Ba2CoZnO2Se2 (P3m1)

This crystal was modelled from Sr2CoZnO2Se2 (P3m1) by replacing Sr by Ba.

How was it computed?
The geometry is from HSE06 (our DFT code, 420 eV cutoff) under symmetry constraints. Single-point runs followed with optB88-vdW+U (VASP; U = 3.32 eV on Co d, U = 7.5 eV on Zn d). Values from r2SCAN (our DFT code) follow a separate relaxation.

Computing times, on virtual CPUs of a shared AMD EPYC server
Method | k-points | One run
HSE06 (our DFT code) | 5×5×2 | 94 s on 2 CPUs
r2SCAN (our DFT code) | 10×10×3 | 3.1 min on 1 CPU
optB88-vdW+U (VASP) | 10×10×3 | not given
r2SCAN (our DFT code, second run) | 10×10×3 | 2 min on 1 CPU
HLE17 (VASP) | 10×10×3 | not given
One run is the wall time to compute the 8-atom cell from scratch, at fixed geometry with those k-points, plus any analysis of its bands, orbitals and charges, which differs between methods. Semilocal runs correct the energies, forces and stresses of HSE06 (our DFT code) for a coarse k-mesh, and a single run's time leaves them out.

The HSE06 k-mesh is coarse, which can put its gap about 0.05 eV off. Bulk Ba2CoZnO2Se2 was computed with parallel spins. At its relaxed geometry under PBEsol, the lower of two antiparallel starts ends about 40 meV per magnetic atom lower, so the moment, gap and stability given are not the ground state's.

Where are the atoms?
The crystal is trigonal (P3m1). Its primitive cell in fractional coordinates:
a, b, c = 4.174, 4.174, 12.196 Å; α, β, γ = 90°, 90°, 120°
O 0.6667 0.3333 0.0676
O 0.6667 0.3333 0.5635
Co 0.6667 0.3333 0.2199
Zn 0.6667 0.3333 0.7181
Se 0 0 0.2878
Se 0.3333 0.6667 0.7914
Ba 0 0 0.0005
Ba 0.3333 0.6667 0.4966

What does the calculation predict?
Property | Method and value
Band gap (eV) | HSE06 gives 2.56, r2SCAN gives 1.26, optB88-vdW+U gives 1.34
Formation energy (eV/atom) | HSE06 gives −1.890, r2SCAN gives −1.849
Spin moment per atom (μB) | HSE06 gives 0.38, r2SCAN gives 0.38, optB88-vdW+U gives 0.37
Volume per atom (Å³) | HSE06 gives 23.00, r2SCAN gives 22.73

Local-orbital LDA in the program SIESTA disagrees on the band gap, giving 0.07 eV. PBEsol in our DFT code disagrees on the band gap, giving 0.17 eV. PBEsol+DMFT in the program w2dynamics has no result, as its Monte Carlo chains stayed in different states.

What is known of its stability?
At 0 K, HSE06 finds no imaginary vibration at the zone centre.